Relaxed structures: HfTaS2Se2

In HfTaS2Se2, a fraction x of the S atoms was replaced by Te. Every composition used one cell of 12 atoms with 4 of these sites, and the atoms and the lattice relaxed.

HfTaS2Se2 (P2/m), relaxed in r2SCAN+D3(BJ) (VASP):
{"group": "P2/m", "cell": {"a": 6.093, "b": 3.532, "c": 6.147, "beta": 90.78}, "sites": [["Hf", "1a", 0, 0, 0], ["S", "2m", 0.2358, 0, 0.6648], ["Se", "2n", 0.2705, 0.5, 0.1781], ["Ta", "1f", 0, 0.5, 0.5]]}

HfTaS2Se2 (P2/m), relaxed in rev-vdW-DF2 (VASP):
{"group": "P2/m", "cell": {"a": 6.065, "b": 3.52, "c": 6.123, "beta": 90.8}, "sites": [["Hf", "1a", 0, 0, 0], ["S", "2m", 0.2411, 0, 0.6645], ["Se", "2n", 0.2765, 0.5, 0.1783], ["Ta", "1f", 0, 0.5, 0.5]]}

Hf2Ta2TeS3Se4 (Cm), relaxed in rev-vdW-DF2 (VASP):
{"group": "Cm", "cell": {"a": 12.388, "b": 7.12, "c": 8.748, "beta": 134.46}, "sites": [["Hf", "2a", 0.0027, 0.5, 0.0073], ["Hf", "2a", 0.4995, 0.5, 0.0074], ["S", "2a", 0.0567, 0.5, 0.774], ["S", "2a", 0.4452, 0, 0.2339], ["S", "2a", 0.4521, 0.5, 0.2443], ["Se", "4b", 0.2205, 0.248, 0.2685], ["Se", "4b", 0.2844, 0.2495, 0.7382], ["Ta", "4b", 0.2551, 0.2586, 0.0066], ["Te", "2a", 0.0239, 0, 0.7064]]}

HfTaTeSSe2 (C2/m), relaxed in rev-vdW-DF2 (VASP):
{"group": "C2/m", "cell": {"a": 12.488, "b": 7.188, "c": 8.86, "beta": 133.19}, "sites": [["Hf", "2a", 0, 0, 0], ["Hf", "2b", 0, 0.5, 0], ["S", "4i", 0.2242, 0.5, 0.7817], ["Se", "8j", 0.0371, 0.2512, 0.2542], ["Ta", "4e", 0.25, 0.25, 0], ["Te", "4i", 0.1893, 0, 0.7059]]}

Hf2Ta2Te3SSe4 (Cm), relaxed in rev-vdW-DF2 (VASP):
{"group": "Cm", "cell": {"a": 12.654, "b": 7.271, "c": 8.972, "beta": 133.66}, "sites": [["Hf", "2a", 0.0036, 0.5, 0.0071], ["Hf", "2a", 0.0085, 0, 0.0075], ["S", "2a", 0.2806, 0, 0.2282], ["Se", "4b", 0.0363, 0.2493, 0.2516], ["Se", "4b", 0.4659, 0.2489, 0.7556], ["Ta", "4b", 0.2518, 0.2392, 0.0071], ["Te", "2a", 0.1932, 0.5, 0.7222], ["Te", "2a", 0.1934, 0, 0.7141], ["Te", "2a", 0.3126, 0.5, 0.2923]]}

HfTaTe2Se2 (P2/m), relaxed in rev-vdW-DF2 (VASP):
{"group": "P2/m", "cell": {"a": 6.381, "b": 3.676, "c": 6.571, "beta": 92.59}, "sites": [["Hf", "1a", 0, 0, 0], ["Se", "2n", 0.1829, 0.5, 0.2414], ["Ta", "1e", 0.5, 0.5, 0], ["Te", "2m", 0.3255, 0, 0.7157]]}
